Trigonal CsPbBiCl6 from first principles

The starting structure is a calculated one from the Alexandria database (agm005074158).

We optimised the atoms and lattice with plane-wave r2SCAN in our DFT code, keeping the symmetry. We then ran the hybrid HSE06 (our DFT code) on the result. For comparison we relaxed it with PBEsol (our DFT code) and the machine-learned potential PET-MAD-S 1.6.

Computing times, on virtual CPUs of a shared AMD EPYC server
Method | k-points | One run
r2SCAN (our DFT code) | 4×4×4 | 62 s on 1 CPU
PBEsol (our DFT code) | 4×4×4 | 36 s on 1 CPU
r2SCAN+D3(BJ) (GPAW) | 4×4×4 | not given
TASK (VASP) | 4×4×4 | not given
HSE06 (our DFT code) | 2×2×2 | 31 s on 1 CPU
HISS (our DFT code) | 2×2×2 | 36 s on 1 CPU
PET-MAD-S 1.6 | n/a | under 1 s on 1 CPU
One run is the wall time to compute the 9-atom cell from scratch, at fixed geometry with those k-points, plus any analysis of its bands, orbitals and charges, which differs between methods.

Spin-orbit coupling is left out of the properties listed below, though the crystal holds Bi and Pb.

Property | r2SCAN | HSE06 | PBEsol | PET-MAD-S 1.6
Band gap (eV) | 3.95 | 4.46 | 3.44 | n/a
Formation energy (eV/atom) | −1.511 | n/a | −1.350 | −1.523
Volume per atom (Å³) | 39.41 | n/a | 38.24 | 39.31
Bulk modulus (GPa) | n/a | n/a | 11 | 12
Harmonic-mean electron mass (m_e) | 0.855 | n/a | 0.790 | n/a
Mean electronic permittivity | 2.89 | n/a | 3.11 | n/a

In r2SCAN the valence edge is mainly Cl p; the conduction edge is mainly Bi p and Pb p. TASK in the program VASP disagrees on the harmonic-mean electron mass, giving 1.405 m_e. Local-orbital LDA in the program CP2K disagrees on the volume per atom, giving 34.46 Å³.

At 0 K, r2SCAN finds a vibration that is very soft or unstable.

The crystal is trigonal (P312). Its primitive cell in fractional coordinates:
a, b, c = 7.372, 7.372, 7.537 Å; α, β, γ = 90°, 90°, 120°
Cl 0.3829 0.0179 0.7115
Cl 0.9821 0.3649 0.7115
Cl 0.6351 0.6171 0.7115
Cl 0.9821 0.6171 0.2885
Cl 0.6351 0.0179 0.2885
Cl 0.3829 0.3649 0.2885
Cs 0 0 0
Pb 0.3333 0.6667 0.5
Bi 0.6667 0.3333 0.5

Cs has 6 Cl at 3.51 Å; Bi has 6 Cl at 2.73 Å; Pb has 6 Cl at 2.90 Å.